Trigonal Ga2AlNSb2 from first principles

This crystal was derived from Ga2AlAsSb2 (P3m1; itself made from GaSb by substitution) by replacing As by N.

Method
VASP relaxed the cell in PBE, with PBE PAW potentials (N, Al, Ga_d, Sb), a 520 eV cutoff, Gaussian smearing of 0.1 eV. A copy was also relaxed with the machine-learned potential PET-OMat-S.

Computing times, on virtual CPUs of a shared server
Method | k-points | One run
PBE (VASP) | 10×10×4 | 3 min on 1 CPU
PET-OMat-S | n/a | under 1 s on 1 CPU
One run is the wall time to compute the 6-atom cell from scratch, at fixed geometry with those k-points, plus any analysis of its bands, orbitals and charges, which differs between methods.

A machine-learned potential finds that this structure, once disturbed, distorts and gains at least 152 meV per atom. The density of states is a broadened average over interpolated bands, and can be 20% or more from the value at the Fermi level itself.

Structure
data_Ga2AlNSb2
_symmetry_space_group_name_H-M 'P3m1'
_symmetry_Int_Tables_number 156
_cell_length_a 4.044
_cell_length_b 4.044
_cell_length_c 10.011
_cell_angle_alpha 90
_cell_angle_beta 90
_cell_angle_gamma 120
loop_
_atom_site_label
_atom_site_fract_x
_atom_site_fract_y
_atom_site_fract_z
Al1 0.6667 0.3333 0.7233
Ga1 0 0 0.9545
Ga2 0.3333 0.6667 0.337
N1 0.6667 0.3333 0.9091
Sb1 0.3333 0.6667 0.6004
Sb2 0 0 0.2257

Properties
Property | PBE | PET-OMat-S
Formation energy (eV/atom) | 0.090 | 0.079
Volume per atom (Å³) | 23.63 | 23.44
Density of states at E_F (states/eV per atom) | 0.25 | n/a

It has no band gap in PBE.

Stability
At 0 K, PET-OMat-S finds it unstable against strain. In PBE it is unstable against its elements.